Crystal record: TaTi3C2V2 (Pmm2)

TaTi3C2V2 was built from TaTi3C2Si2 (Pmm2; itself made from TiSi by substitution) by replacing Si by V.

The geometry is from r2SCAN (VASP, 520 eV cutoff) under symmetry constraints. Values from PBEsol (Quantum ESPRESSO), the machine-learned potential PET-OMat-S and MS0 (VASP) follow a separate relaxation.

Computing times, on virtual CPUs of a shared Intel Xeon server
Method | k-points | One run
r2SCAN (VASP) | 13×7×6 | not given
r2SCAN (GPAW) | 13×7×6 | 3 min on 8 CPUs
PBEsol (Quantum ESPRESSO) | 13×7×6 | not given
MS0 (VASP) | 13×7×6 | not given
PET-OMat-S | n/a | under 1 s on 1 CPU
One run is the wall time to compute the 8-atom cell from scratch, at fixed geometry with those k-points, plus any analysis of its bands, orbitals and charges, which differs between methods.

A machine-learned potential finds that this structure, once disturbed, distorts and gains at least 512 meV per atom. The formation energy's elemental references include diamond-cubic C. MS0 is the first meta-GGA “made simple”. The density of states is a broadened average over interpolated bands, and can be 20% or more from the value at the Fermi level itself.

The crystal is orthorhombic (Pmm2). Its primitive cell in extended XYZ format, in Å:
8
Lattice="2.8783 0 0 0 5.5252 0 0 0 7.1212" pbc="T T T"
C 1.439 1.381 1.039
C 1.439 4.144 1.039
V 0 4.072 4.7
V 0 1.453 4.7
Ti 1.439 2.763 2.664
Ti 1.439 0 2.674
Ti 0 0 0.209
Ta 0 2.763 0.108

Property | r2SCAN | PBEsol | PET-OMat-S | MS0
Formation energy (eV/atom) | 0.119 | 0.150 | 0.152 | 0.194
Volume per atom (Å³) | 14.16 | 13.73 | 14.23 | 14.18
Density of states at E_F (states/eV per atom) | 0.88 | 0.96 | n/a | 0.86

It has no band gap in r2SCAN, and the states at the Fermi level are mainly Ti d and V d.

At 0 K, PET-OMat-S finds it unstable, with imaginary vibration at the zone centre (down to 74i cm⁻¹). In r2SCAN it is unstable against its elements.